Relaxed structures: Zn2TiO4

In Zn2TiO4, one Ti atom in 4 was replaced by Fe or Mo. All runs used one cell of 28 atoms, in which the atoms and the lattice relaxed.

Zn2TiO4 (P4322), relaxed in GAM (VASP):
{"group": "P4_322", "cell": {"a": 6.122, "c": 8.559}, "sites": [["O", "8d", 0.0292, 0.2671, 0.2511], ["O", "8d", 0.2662, 0.4859, 0.0195], ["Ti", "4b", 0.2385, 0.5, 0.25], ["Zn", "4a", 0, 0.2472, 0], ["Zn", "4c", 0.2528, 0.2528, 0.625]]}

Fe substituting for Ti in Zn2TiO4 (P4322), 1 in 4, spin-polarized, relaxed in r2SCAN (VASP):
28
Lattice="5.9915 0 0.0025 0 5.9795 0 0.0035 0 8.3451" pbc="T T T"
O 4.358 0.2 0.003
Zn 0 1.438 0
Fe 2.996 1.503 0.001
O 1.628 2.87 0.106
Zn 4.438 4.503 1.023
O 2.916 1.571 1.894
O 0.148 4.389 2.03
O 0.153 1.575 2.09
Ti 1.428 2.973 2.077
Zn 1.482 5.974 2.053
O 2.898 4.384 2.229
Zn 4.474 1.505 3.098
O 1.59 3.064 4.03
Zn 0.002 4.521 4.173
Ti 2.997 4.553 4.174
O 1.582 5.83 4.175
O 4.413 5.83 4.172
O 4.405 3.064 4.318
Zn 1.521 1.505 5.249
O 3.097 4.384 6.119
O 5.842 1.575 6.257
Ti 4.567 2.973 6.271
O 5.846 4.389 6.317
Zn 4.513 5.974 6.295
O 3.079 1.571 6.453
Zn 1.557 4.503 7.325
O 4.367 2.87 8.242
O 1.637 0.2 8.344

Fe substituting for Ti in Zn2TiO4 (P4322), 1 in 4, spin-polarized, relaxed in PBEsol (VASP):
28
Lattice="5.9854 0 -0.0023 0 5.9602 0 -0.0032 0 8.3247" pbc="T T T"
O 1.637 0.209 0.003
Zn 0 1.438 0
Fe 2.993 1.509 -0.001
O 1.633 2.868 0.103
Zn 4.43 4.498 1.018
O 2.911 1.569 1.888
O 0.147 4.375 2.021
O 0.148 1.568 2.083
Ti 1.423 2.962 2.069
Zn 1.49 5.954 2.053
O 2.897 4.365 2.222
Zn 4.465 1.495 3.081
O 1.591 3.044 4.017
Zn -0.002 4.494 4.162
Ti 2.991 4.533 4.161
O 1.577 5.807 4.167
O 4.405 5.807 4.156
O 4.392 3.044 4.306
Zn 1.517 1.495 5.241
O 3.085 4.365 6.1
O 5.834 1.568 6.239
Ti 4.56 2.962 6.253
O 5.835 4.375 6.301
Zn 4.492 5.954 6.27
O 3.071 1.569 6.434
Zn 1.552 4.498 7.305
O 4.349 2.868 8.219
O 4.345 0.209 8.32

Fe substituting for Ti in Zn2TiO4 (P4322), 1 in 4, spin-polarized, relaxed in GAM (VASP) (doubtful):
28
Lattice="6.1605 0 -0.0044 0 6.1473 0 -0.0061 0 8.4636" pbc="T T T"
O 1.61 0.171 0.014
Zn 0 1.468 0
Fe 3.08 1.501 -0.002
O 1.603 3.01 0.163
Zn 4.571 4.623 1.047
O 3.011 1.605 1.882
Zn 1.543 0.004 2.101
O 0.192 1.645 2.149
Ti 1.415 3.104 2.08
O 0.156 4.507 2.118
O 2.973 4.494 2.265
Zn 4.611 1.544 3.165
O 1.658 3.152 4.074
Ti 3.077 4.637 4.23
Zn -0.003 4.664 4.232
O 1.653 5.963 4.24
O 4.502 5.963 4.219
O 4.496 3.152 4.385
Zn 1.543 1.544 5.294
O 3.181 4.494 6.194
O 5.962 1.645 6.31
O 5.998 4.507 6.341
Zn 4.611 0.004 6.358
Ti 4.739 3.104 6.38
O 3.143 1.605 6.577
Zn 1.584 4.623 7.412
O 4.551 3.01 8.297
O 4.545 0.171 8.445

Mo substituting for Ti in Zn2TiO4 (P4322), 1 in 4, spin-polarized, relaxed in r2SCAN (VASP):
28
Lattice="6.0305 0 -0.0041 0 6.014 0 -0.0057 0 8.4661" pbc="T T T"
O 1.572 0.134 0.023
Zn 0 1.473 0
Mo 3.015 1.493 -0.002
O 1.593 2.965 0.141
Zn 4.522 4.519 1.093
O 0.12 1.604 2.089
O 2.875 1.56 2.075
O 0.155 4.421 2.142
Zn 1.454 6.005 2.135
Ti 1.444 2.987 2.151
O 2.929 4.396 2.272
Zn 4.505 1.515 3.179
O 1.585 3.097 4.09
Zn -0.003 4.541 4.233
Ti 3.012 4.588 4.231
O 1.591 5.856 4.239
O 4.434 5.856 4.223
O 4.44 3.097 4.372
Zn 1.52 1.515 5.283
O 3.096 4.396 6.19
Ti 4.58 2.987 6.311
O 5.87 4.421 6.321
Zn 4.571 6.005 6.327
O 3.15 1.56 6.387
O 5.905 1.604 6.373
Zn 1.502 4.519 7.369
O 4.432 2.965 8.322
O 4.453 0.134 8.439

Mo substituting for Ti in Zn2TiO4 (P4322), 1 in 4, spin-polarized, relaxed in PBEsol (VASP):
28
Lattice="6.0216 0 0.0167 0 6.0009 0 0.0235 0 8.4174" pbc="T T T"
O 1.59 0.162 0.018
Zn 0 1.481 0
Mo 3.011 1.533 0.008
O 1.599 2.982 0.11
Zn 4.544 4.542 1.12
O 2.92 1.548 2.057
O 0.151 1.592 2.069
Ti 1.487 2.966 2.12
O 0.179 4.403 2.127
Zn 1.47 5.977 2.126
O 2.944 4.376 2.261
Zn 4.534 1.506 3.184
O 1.605 3.077 4.067
Zn 0.012 4.506 4.209
Ti 3.023 4.562 4.217
O 1.607 5.835 4.223
O 4.438 5.835 4.211
O 4.44 3.077 4.367
Zn 1.511 1.506 5.25
O 3.101 4.376 6.174
Ti 4.558 2.966 6.314
O 5.866 4.403 6.307
Zn 4.575 5.977 6.308
O 3.125 1.548 6.377
O 5.894 1.592 6.365
Zn 1.501 4.542 7.314
O 4.446 2.982 8.325
O 4.455 0.162 8.416

Mo substituting for Ti in Zn2TiO4 (P4322), 1 in 4, spin-polarized, relaxed in GAM (VASP):
28
Lattice="6.1408 0 -0.0073 0 6.128 0 -0.0103 0 8.6412" pbc="T T T"
O 1.613 0.161 0.009
Zn 0 1.531 0
Mo 3.07 1.541 -0.004
O 1.634 3.01 0.167
Zn 4.597 4.589 1.102
O 0.144 1.64 2.147
O 2.924 1.607 2.094
Zn 1.499 6.096 2.129
Ti 1.457 3.025 2.242
O 0.177 4.486 2.181
O 2.988 4.483 2.353
Zn 4.576 1.55 3.231
O 1.608 3.144 4.152
Zn -0.005 4.628 4.321
Ti 3.065 4.728 4.317
O 1.629 5.955 4.327
O 4.501 5.955 4.307
O 4.522 3.144 4.482
Zn 1.554 1.55 5.403
O 3.143 4.483 6.281
Ti 4.674 3.025 6.392
O 3.206 1.607 6.54
O 5.987 1.64 6.487
O 5.954 4.486 6.453
Zn 4.631 6.096 6.504
Zn 1.534 4.589 7.532
O 4.497 3.01 8.467
O 4.518 0.161 8.625
